Relaxed structures: Co3Fe

In Co3Fe, every Co atom was replaced by Pd or Pt. Each began in the structure of Co3Fe, and the atoms and the lattice relaxed within its symmetry.

Pd3Fe (Pm-3m), held on the lattice of Co3Fe, spin-polarized, relaxed in PBE (GPAW):
{"group": "Pm-3m", "cell": {"a": 3.553}, "sites": [["Fe", "1a", 0, 0, 0], ["Pd", "3c", 0, 0.5, 0.5]]}
